Relaxed structures: Ni2AlB2

Superlattices of Ni2AlB2 and Cu2AlB2 were built with (001) interfaces. Each has n planes of Ni and then n of Cu, and n was varied. Each stands free: its atoms and lattice relaxed, so the two kinds of layer share one in-plane lattice. The two pure crystals are given unstrained, in the same structure.

Ni2AlB2 (Cmmm), relaxed in r2SCAN (VASP):
{"group": "Cmmm", "cell": {"a": 2.957, "b": 10.962, "c": 2.816}, "sites": [["Al", "2c", 0, 0.5, 0.5], ["B", "4j", 0, 0.291, 0.5], ["Ni", "4i", 0, 0.1419, 0]]}

CuNiAlB2 (Cmmm), 1 + 1 superlattice, unstable to distortion according to a learned potential, relaxed in PBEsol (VASP):
{"group": "Cmmm", "cell": {"a": 3.023, "b": 10.463, "c": 6.156}, "sites": [["Al", "4l", 0, 0.5, 0.2633], ["B", "8n", 0, 0.2824, 0.261], ["Cu", "4i", 0, 0.1333, 0], ["Ni", "4j", 0, 0.1328, 0.5]]}

CuNiAlB2 (Cmmm), 2 + 2 superlattice, unstable to distortion according to a learned potential, relaxed in r2SCAN (VASP):
{"group": "Cmmm", "cell": {"a": 2.995, "b": 10.629, "c": 12.414}, "sites": [["Al", "2b", 0, 0.5, 0], ["Al", "2c", 0, 0.5, 0.5], ["Al", "4l", 0, 0.5, 0.2299], ["B", "4i", 0, 0.2925, 0], ["B", "4j", 0, 0.2802, 0.5], ["B", "8n", 0, 0.2843, 0.2372], ["Cu", "8n", 0, 0.1263, 0.3608], ["Ni", "8n", 0, 0.1417, 0.1103]]}

CuNiAlB2 (Cmmm), 2 + 2 superlattice, unstable to distortion according to a learned potential, relaxed in PBEsol (VASP):
{"group": "Cmmm", "cell": {"a": 3.004, "b": 10.595, "c": 12.289}, "sites": [["Al", "2b", 0, 0.5, 0], ["Al", "2c", 0, 0.5, 0.5], ["Al", "4l", 0, 0.5, 0.2327], ["B", "4i", 0, 0.2927, 0], ["B", "4j", 0, 0.2828, 0.5], ["B", "8n", 0, 0.2861, 0.2356], ["Cu", "8n", 0, 0.1325, 0.3617], ["Ni", "8n", 0, 0.1418, 0.1106]]}

Cu2AlB2 (Cmmm), unstable to distortion according to a learned potential, relaxed in r2SCAN (VASP):
{"group": "Cmmm", "cell": {"a": 3.065, "b": 10.133, "c": 3.382}, "sites": [["Al", "2c", 0, 0.5, 0.5], ["B", "4j", 0, 0.2797, 0.5], ["Cu", "4i", 0, 0.1287, 0]]}

Cu2AlB2 (Cmmm), unstable to distortion according to a learned potential, relaxed in PBEsol (VASP):
{"group": "Cmmm", "cell": {"a": 3.073, "b": 10.08, "c": 3.345}, "sites": [["Al", "2c", 0, 0.5, 0.5], ["B", "4j", 0, 0.281, 0.5], ["Cu", "4i", 0, 0.1321, 0]]}
